Relaxed structures: VO

One point defect at a time was put into VO: V vacancy; H interstitial. The perfect cell has 32 atoms. Its lattice was held, and the atoms relaxed.

VO (P4/nmm), relaxed in vdW-DF2 (VASP):
{"group": "P4/nmm", "origin": 2, "cell": {"a": 2.899, "c": 4.59}, "sites": [["O", "2c", 0.25, 0.25, 0.8126], ["V", "2c", 0.25, 0.25, 0.2927]]}

VO (P4/nmm), relaxed in r2SCAN+D3(BJ)-ATM (our DFT code):
{"group": "P4/nmm", "origin": 2, "cell": {"a": 2.833, "c": 4.345}, "sites": [["O", "2c", 0.25, 0.25, 0.8083], ["V", "2c", 0.25, 0.25, 0.299]]}

A neutral V vacancy in VO (P4/nmm), 32-atom cell, spin-polarized, relaxed in r2SCAN (our DFT code) (doubtful):
{"group": "I4mm", "cell": {"a": 8.027, "c": 8.72}, "sites": [["O", "2a", 0, 0, 0.2364], ["O", "2a", 0, 0, 0.7146], ["O", "4b", 0, 0.5, 0.2962], ["O", "8c", 0.2499, 0.2499, 0.7557], ["O", "8d", 0, 0.2492, 0.4925], ["O", "8d", 0, 0.2514, 0.9864], ["V", "2a", 0, 0, 0.4752], ["V", "4b", 0, 0.5, 0.026], ["V", "8c", 0.2426, 0.2426, 0.0116], ["V", "8d", 0, 0.2554, 0.7479], ["V", "8d", 0, 0.2561, 0.2328]]}

A neutral V vacancy in VO (P4/nmm), 32-atom cell, spin-polarized, relaxed in PBEsol (our DFT code) (doubtful):
{"group": "I4mm", "cell": {"a": 7.891, "c": 8.941}, "sites": [["O", "2a", 0, 0, 0.2516], ["O", "2a", 0, 0, 0.7143], ["O", "4b", 0, 0.5, 0.2999], ["O", "8c", 0.2499, 0.2499, 0.2938], ["O", "8d", 0, 0.2467, 0.9955], ["O", "8d", 0, 0.2515, 0.4945], ["V", "2a", 0, 0, 0.4821], ["V", "4b", 0, 0.5, 0.0174], ["V", "8c", 0.245, 0.245, 0.0154], ["V", "8d", 0, 0.2653, 0.2103], ["V", "8d", 0, 0.2658, 0.7144]]}

A neutral V vacancy in VO (P4/nmm), 32-atom cell, spin-polarized, relaxed in r2SCAN+D3(BJ)-ATM (our DFT code) (doubtful):
{"group": "I4mm", "cell": {"a": 8.012, "c": 8.689}, "sites": [["O", "2a", 0, 0, 0.2356], ["O", "2a", 0, 0, 0.7146], ["O", "4b", 0, 0.5, 0.2962], ["O", "8c", 0.25, 0.25, 0.7561], ["O", "8d", 0, 0.2491, 0.4924], ["O", "8d", 0, 0.2508, 0.9863], ["V", "2a", 0, 0, 0.4748], ["V", "4b", 0, 0.5, 0.0265], ["V", "8c", 0.2426, 0.2426, 0.0117], ["V", "8d", 0, 0.2554, 0.7478], ["V", "8d", 0, 0.2561, 0.2326]]}

A neutral H interstitial in VO (P4/nmm), 32-atom cell, relaxed in r2SCAN (our DFT code):
{"group": "I-42m", "cell": {"a": 8.027, "c": 8.72}, "sites": [["H", "2a", 0, 0, 0], ["O", "8i", 0.1394, 0.1394, 0.3616], ["O", "8i", 0.1394, 0.1394, 0.8138], ["O", "16j", 0.1313, 0.3623, 0.0953], ["V", "8i", 0.1027, 0.1027, 0.1245], ["V", "8i", 0.1108, 0.1108, 0.5922], ["V", "16j", 0.1087, 0.3901, 0.8447]]}

A neutral H interstitial in VO (P4/nmm), 32-atom cell, relaxed in PBEsol (our DFT code):
{"group": "I-42m", "cell": {"a": 7.891, "c": 8.941}, "sites": [["H", "2a", 0, 0, 0], ["O", "8i", 0.138, 0.138, 0.8062], ["O", "8i", 0.1386, 0.1386, 0.3653], ["O", "16j", 0.1307, 0.3646, 0.0861], ["V", "8i", 0.1059, 0.1059, 0.131], ["V", "8i", 0.1131, 0.1131, 0.5911], ["V", "16j", 0.109, 0.3856, 0.8475]]}

A neutral H interstitial in VO (P4/nmm), 32-atom cell, relaxed in vdW-DF2 (VASP):
{"group": "I-42m", "cell": {"a": 8.201, "c": 9.179}, "sites": [["H", "2a", 0, 0, 0], ["O", "8i", 0.1378, 0.1378, 0.807], ["O", "8i", 0.1384, 0.1384, 0.3615], ["O", "16j", 0.1303, 0.3624, 0.0917], ["V", "8i", 0.1031, 0.1031, 0.1256], ["V", "8i", 0.1127, 0.1127, 0.5898], ["V", "16j", 0.1084, 0.3882, 0.8448]]}

A neutral H interstitial in VO (P4/nmm), 32-atom cell, relaxed in r2SCAN+D3(BJ)-ATM (our DFT code):
{"group": "I-42m", "cell": {"a": 8.012, "c": 8.689}, "sites": [["H", "2a", 0, 0, 0], ["O", "8i", 0.1392, 0.1392, 0.3614], ["O", "8i", 0.1396, 0.1396, 0.8146], ["O", "16j", 0.1314, 0.3621, 0.0952], ["V", "8i", 0.103, 0.103, 0.124], ["V", "8i", 0.1108, 0.1108, 0.5925], ["V", "16j", 0.1088, 0.3902, 0.845]]}
